Relaxed structures: Ge3SiO8

In Ge3SiO8, one Ge atom in 6 (site 1 of 2) was replaced by Al, Sb or Bi. All runs used one cell of 24 atoms, in which the atoms and the lattice relaxed.

Al substituting for Ge (site 1 of 2) in Ge3SiO8 (Cmmm), 1 in 6, relaxed in PBE (GPAW):
24
Lattice="0 6.2204 0 -6.2808 0 0 -3.1404 -3.1102 5.7143" pbc="T T T"
Ge -6.281 0 0.031
O -3.14 1.216 0.004
O -3.14 5.004 0.004
Al -3.14 0 1.445
Ge -6.281 3.11 1.449
O -5.084 0 1.506
O -1.196 0 1.506
O -4.331 3.11 1.502
O -1.95 3.11 1.502
O -3.14 -1.278 2.85
Si -6.281 0 2.829
O -3.14 1.278 2.85
O -6.281 1.855 2.859
Si -3.14 3.11 2.871
O -6.281 4.366 2.859
O -7.47 0 4.196
O -5.091 0 4.196
Ge -3.14 0 4.229
O -8.232 3.11 4.232
O -4.329 3.11 4.232
Ge -6.281 3.11 4.298
O -3.14 -1.199 5.71
Ge -6.281 0 5.702
O -3.14 1.199 5.71

Sb substituting for Ge (site 1 of 2) in Ge3SiO8 (Cmmm), 1 in 6, relaxed in PBE (GPAW):
24
Lattice="0 6.343 0 -6.3817 0 0 -3.1908 -3.1715 5.8534" pbc="T T T"
O -6.382 1.949 0.022
O -6.382 4.394 0.022
O -5.229 0 1.538
Sb -3.191 0 1.493
O -1.153 0 1.538
Ge -6.382 3.172 1.49
O -4.379 3.172 1.539
O -2.002 3.172 1.539
O -6.382 1.889 2.904
O -6.382 4.454 2.904
O -3.191 -1.328 3.025
Si -6.382 0 2.954
O -3.191 1.328 3.025
Si -3.191 3.172 2.95
O -7.587 0 4.302
O -5.176 0 4.302
O -8.365 3.172 4.327
Ge -6.382 3.172 4.299
O -4.399 3.172 4.327
Ge -3.191 0 4.43
O -6.382 -1.913 5.755
Ge -6.382 0 5.834
O -6.382 1.913 5.755
Ge -3.191 3.172 5.822

Bi substituting for Ge (site 1 of 2) in Ge3SiO8 (Cmmm), 1 in 6, spin-polarized, relaxed in PBE (GPAW):
24
Lattice="0 6.3546 0 -6.465 0 0 -3.2325 -3.1773 5.8852" pbc="T T T"
O -6.465 1.962 0.031
O -6.465 4.392 0.031
O -5.361 0 1.546
Bi -3.232 0 1.496
O -1.104 0 1.546
Ge -6.465 3.177 1.495
O -4.42 3.177 1.542
O -2.045 3.177 1.542
O -6.465 1.913 2.909
O -6.465 4.442 2.909
Si -6.465 0 2.969
Si -3.232 3.177 3.005
O -3.232 -1.378 3.147
O -3.232 1.378 3.147
O -7.684 0 4.299
O -5.246 0 4.299
Ge -6.465 3.177 4.305
O -8.471 3.177 4.388
O -4.459 3.177 4.388
Ge -3.232 0 4.467
O -6.465 -1.873 5.676
O -6.465 1.873 5.676
Ge -6.465 0 5.838
Ge -3.232 3.177 5.857
